Relaxed structures: LiCa2RuO6

One point defect at a time was put into LiCa2RuO6: Li vacancy; Ru-on-Li antisite. The perfect cell has 40 atoms. Its lattice was held, and the atoms relaxed.

LiCa2RuO6 (P21/c), spin-polarized, relaxed in r2SCAN+rVV10:
{"group": "P2_1/c", "cell": {"a": 5.305, "b": 5.553, "c": 9.15, "beta": 124.91}, "sites": [["Ca", "4e", 0.232, 0.0654, 0.7472], ["Li", "2a", 0, 0, 0], ["O", "4e", 0.1661, 0.1873, 0.4561], ["O", "4e", 0.2705, 0.7171, 0.4526], ["O", "4e", 0.3471, 0.0232, 0.2586], ["Ru", "2d", 0.5, 0, 0.5]]}

A neutral Li vacancy in LiCa2RuO6 (P21/c), 40-atom cell, spin-polarized, relaxed in r2SCAN:
{"group": "P-1", "cell": {"a": 7.719, "b": 7.719, "c": 9.178, "alpha": 113.27, "beta": 113.27, "gamma": 92.74}, "sites": [["Ca", "2i", 0.1477, 0.5799, 0.2494], ["Ca", "2i", 0.1755, 0.1003, 0.2605], ["Ca", "2i", 0.3352, 0.4028, 0.7502], ["Ca", "2i", 0.3489, 0.9207, 0.752], ["Li", "1g", 0, 0.5, 0.5], ["Li", "2i", 0.2491, 0.2507, 0.0012], ["O", "2i", 0.0075, 0.2228, 0.0554], ["O", "2i", 0.0316, 0.7456, 0.454], ["O", "2i", 0.0852, 0.0633, 0.7415], ["O", "2i", 0.1758, 0.4887, 0.9517], ["O", "2i", 0.1868, 0.6625, 0.7592], ["O", "2i", 0.2405, 0.4224, 0.4572], ["O", "2i", 0.253, 0.079, 0.5469], ["O", "2i", 0.3007, 0.8269, 0.2303], ["O", "2i", 0.3259, 0.01, 0.047], ["O", "2i", 0.4092, 0.4421, 0.2586], ["O", "2i", 0.4715, 0.7484, 0.5539], ["O", "2i", 0.4944, 0.275, 0.9517], ["Ru", "1b", 0, 0, 0.5], ["Ru", "1h", 0.5, 0.5, 0.5], ["Ru", "2i", 0.2484, 0.7504, 0.9995]]}

A neutral Li vacancy in LiCa2RuO6 (P21/c), 40-atom cell, spin-polarized, relaxed in PBEsol:
{"group": "P-1", "cell": {"a": 7.684, "b": 7.684, "c": 9.144, "alpha": 113.26, "beta": 113.26, "gamma": 92.86}, "sites": [["Ca", "2i", 0.1492, 0.5818, 0.2505], ["Ca", "2i", 0.1777, 0.0994, 0.2618], ["Ca", "2i", 0.3346, 0.4024, 0.7498], ["Ca", "2i", 0.3496, 0.9225, 0.7518], ["Li", "1g", 0, 0.5, 0.5], ["Li", "2i", 0.249, 0.2503, 0.0013], ["O", "2i", 0.0093, 0.2243, 0.0582], ["O", "2i", 0.0308, 0.7445, 0.453], ["O", "2i", 0.0852, 0.0629, 0.7419], ["O", "2i", 0.1741, 0.487, 0.9499], ["O", "2i", 0.1885, 0.6622, 0.7571], ["O", "2i", 0.2402, 0.4216, 0.4567], ["O", "2i", 0.2555, 0.0798, 0.5476], ["O", "2i", 0.3011, 0.8273, 0.2308], ["O", "2i", 0.3261, 0.0105, 0.0464], ["O", "2i", 0.4091, 0.4426, 0.2585], ["O", "2i", 0.4711, 0.7506, 0.5546], ["O", "2i", 0.4938, 0.276, 0.9518], ["Ru", "1b", 0, 0, 0.5], ["Ru", "1h", 0.5, 0.5, 0.5], ["Ru", "2i", 0.2479, 0.7497, 0.9979]]}

A neutral Li vacancy in LiCa2RuO6 (P21/c), 40-atom cell, spin-polarized, relaxed in r2SCAN+rVV10:
{"group": "P-1", "cell": {"a": 7.679, "b": 7.679, "c": 9.15, "alpha": 113.29, "beta": 113.29, "gamma": 92.62}, "sites": [["Ca", "2i", 0.1478, 0.5809, 0.2494], ["Ca", "2i", 0.175, 0.1004, 0.2601], ["Ca", "2i", 0.3357, 0.402, 0.75], ["Ca", "2i", 0.3493, 0.9197, 0.7515], ["Li", "1g", 0, 0.5, 0.5], ["Li", "2i", 0.2491, 0.2503, 0.001], ["O", "2i", 0.0078, 0.2219, 0.0532], ["O", "2i", 0.0313, 0.7443, 0.4547], ["O", "2i", 0.0856, 0.0648, 0.7422], ["O", "2i", 0.1762, 0.4881, 0.9527], ["O", "2i", 0.1853, 0.6621, 0.7587], ["O", "2i", 0.2394, 0.423, 0.4573], ["O", "2i", 0.2543, 0.0778, 0.5463], ["O", "2i", 0.3047, 0.8281, 0.2324], ["O", "2i", 0.3255, 0.0109, 0.0465], ["O", "2i", 0.4091, 0.4393, 0.2578], ["O", "2i", 0.4709, 0.7495, 0.5517], ["O", "2i", 0.4933, 0.2756, 0.9529], ["Ru", "1b", 0, 0, 0.5], ["Ru", "1h", 0.5, 0.5, 0.5], ["Ru", "2i", 0.2489, 0.7506, 0.9999]]}

A neutral Ru-on-Li antisite in LiCa2RuO6 (P21/c), 40-atom cell, spin-polarized, relaxed in r2SCAN:
{"group": "P-1", "cell": {"a": 7.719, "b": 7.719, "c": 9.178, "alpha": 113.27, "beta": 113.27, "gamma": 92.74}, "sites": [["Ca", "2i", 0.1403, 0.5736, 0.2427], ["Ca", "2i", 0.1542, 0.1007, 0.2393], ["Ca", "2i", 0.334, 0.4036, 0.7508], ["Ca", "2i", 0.3488, 0.9168, 0.7605], ["Li", "1g", 0, 0.5, 0.5], ["Li", "2i", 0.2468, 0.2535, 0.9982], ["O", "2i", 0.0037, 0.2222, 0.0403], ["O", "2i", 0.0233, 0.7448, 0.4501], ["O", "2i", 0.0876, 0.0617, 0.7392], ["O", "2i", 0.1803, 0.4929, 0.9607], ["O", "2i", 0.1809, 0.6595, 0.7545], ["O", "2i", 0.2422, 0.4281, 0.4563], ["O", "2i", 0.2847, 0.0798, 0.5549], ["O", "2i", 0.3103, 0.8429, 0.2586], ["O", "2i", 0.3232, 0.0101, 0.0458], ["O", "2i", 0.4126, 0.4359, 0.2602], ["O", "2i", 0.4742, 0.7794, 0.5541], ["O", "2i", 0.4936, 0.2743, 0.9482], ["Ru", "1b", 0, 0, 0.5], ["Ru", "1f", 0.5, 0, 0.5], ["Ru", "1h", 0.5, 0.5, 0.5], ["Ru", "2i", 0.25, 0.7484, 0.9945]]}

A neutral Ru-on-Li antisite in LiCa2RuO6 (P21/c), 40-atom cell, spin-polarized, relaxed in PBEsol (doubtful):
{"group": "P-1", "cell": {"a": 7.684, "b": 7.684, "c": 9.144, "alpha": 113.26, "beta": 113.26, "gamma": 92.86}, "sites": [["Ca", "2i", 0.1416, 0.5721, 0.2424], ["Ca", "2i", 0.1538, 0.1011, 0.2387], ["Ca", "2i", 0.3332, 0.4029, 0.7513], ["Ca", "2i", 0.3499, 0.9176, 0.762], ["Li", "1g", 0, 0.5, 0.5], ["Li", "2i", 0.2487, 0.2518, 0.998], ["O", "2i", 0.0055, 0.2224, 0.04], ["O", "2i", 0.0213, 0.742, 0.4464], ["O", "2i", 0.0883, 0.0593, 0.7403], ["O", "2i", 0.1787, 0.4908, 0.9606], ["O", "2i", 0.1837, 0.6609, 0.7582], ["O", "2i", 0.2385, 0.4262, 0.4535], ["O", "2i", 0.2807, 0.0773, 0.5517], ["O", "2i", 0.3144, 0.8429, 0.2561], ["O", "2i", 0.3236, 0.012, 0.0468], ["O", "2i", 0.414, 0.4355, 0.2594], ["O", "2i", 0.4719, 0.7751, 0.5516], ["O", "2i", 0.4917, 0.2741, 0.9472], ["Ru", "1b", 0, 0, 0.5], ["Ru", "1f", 0.5, 0, 0.5], ["Ru", "1h", 0.5, 0.5, 0.5], ["Ru", "2i", 0.2498, 0.7486, 0.9976]]}

A neutral Ru-on-Li antisite in LiCa2RuO6 (P21/c), 40-atom cell, spin-polarized, relaxed in r2SCAN+rVV10:
{"group": "P-1", "cell": {"a": 7.679, "b": 7.679, "c": 9.15, "alpha": 113.29, "beta": 113.29, "gamma": 92.62}, "sites": [["Ca", "2i", 0.1396, 0.5738, 0.243], ["Ca", "2i", 0.1529, 0.1014, 0.2397], ["Ca", "2i", 0.3342, 0.404, 0.7517], ["Ca", "2i", 0.3487, 0.9163, 0.7608], ["Li", "1g", 0, 0.5, 0.5], ["Li", "2i", 0.2477, 0.2535, 0.9987], ["O", "2i", 0.0051, 0.222, 0.0393], ["O", "2i", 0.025, 0.7444, 0.4521], ["O", "2i", 0.0881, 0.0643, 0.7401], ["O", "2i", 0.1784, 0.6596, 0.7541], ["O", "2i", 0.181, 0.4921, 0.9612], ["O", "2i", 0.2413, 0.4284, 0.4569], ["O", "2i", 0.2846, 0.0809, 0.5548], ["O", "2i", 0.3101, 0.8424, 0.2584], ["O", "2i", 0.3225, 0.0116, 0.0461], ["O", "2i", 0.4124, 0.4353, 0.2597], ["O", "2i", 0.4736, 0.7794, 0.5544], ["O", "2i", 0.4929, 0.274, 0.949], ["Ru", "1b", 0, 0, 0.5], ["Ru", "1f", 0.5, 0, 0.5], ["Ru", "1h", 0.5, 0.5, 0.5], ["Ru", "2i", 0.2494, 0.7488, 0.9949]]}
